Crystal record: SrAgCu2 (R3m)

The starting structure is a calculated one from the Alexandria database (agm003167235).

How was it computed?
Structure relaxed by r2SCAN in the program VASP. Relaxed separately: PBEsol (GPAW) and the machine-learned potential PET-MAD-S 1.6.

Computing times, on virtual CPUs of a shared Intel Xeon server
Method | k-points | One run
r2SCAN (VASP) | 10×10×10 | not given
r2SCAN (GPAW) | 10×10×10 | 2.3 min on 8 CPUs
PBEsol (GPAW) | 10×10×10 | 2 min on 2 CPUs
MS0 (VASP) | 10×10×10 | not given
PET-MAD-S 1.6 | n/a | under 1 s on 1 CPU
One run is the wall time to compute the 4-atom cell from scratch, at fixed geometry with those k-points, plus any analysis of its bands, orbitals and charges, which differs between methods.

The Fermi velocity is from interpolated bands, which at times puts it 10 to 20% too low. The density of states is a broadened average over interpolated bands, and can be 20% or more from the value at the Fermi level itself.

Where are the atoms?
{"space_group": "R3m (No. 160, hexagonal axes)", "abc_angstrom": [4.318, 4.318, 16.075], "angles": [90, 90, 120], "sites": [["Cu", "3a", 0, 0, 0.1958], ["Cu", "3a", 0, 0, 0.5168], ["Sr", "3a", 0, 0, 0.9993], ["Ag", "3a", 0, 0, 0.8038]]}

What is known of its stability?
At 0 K, PBEsol finds no imaginary vibration at the zone centre.

What does the calculation predict?
Property | Method and value
Formation energy (eV/atom) | r2SCAN gives −0.065, PBEsol gives −0.052, PET-MAD-S 1.6 gives −0.068
Volume per atom (Å³) | r2SCAN gives 21.63, PBEsol gives 21.09, PET-MAD-S 1.6 gives 21.44
Bulk modulus (GPa) | PET-MAD-S 1.6 gives 52
Density of states at E_F (states/eV per atom) | r2SCAN gives 0.35, PBEsol gives 0.39
Highest phonon at Γ (cm⁻¹) | PBEsol gives 208, PET-MAD-S 1.6 gives 195
Mean Fermi velocity (10⁵ m/s) | r2SCAN gives 7.1, PBEsol gives 6.8

It has no band gap in r2SCAN.